Relaxed structures: SiC

The crystal structure of SiC was changed from P63mc to NiAs type or rocksalt. The composition was held, and the atoms and the lattice relaxed within each structure's symmetry.

SiC (P63/mmc), relaxed in SCAN (VASP):
{"group": "P6_3/mmc", "cell": {"a": 2.852, "c": 4.704}, "sites": [["C", "2c", "1/3", "2/3", 0.25], ["Si", "2a", 0, 0, 0]]}

SiC (Fm-3m), relaxed in SCAN (VASP):
{"group": "Fm-3m", "cell": {"a": 4.023}, "sites": [["C", "4b", 0, 0, 0.5], ["Si", "4a", 0, 0, 0]]}
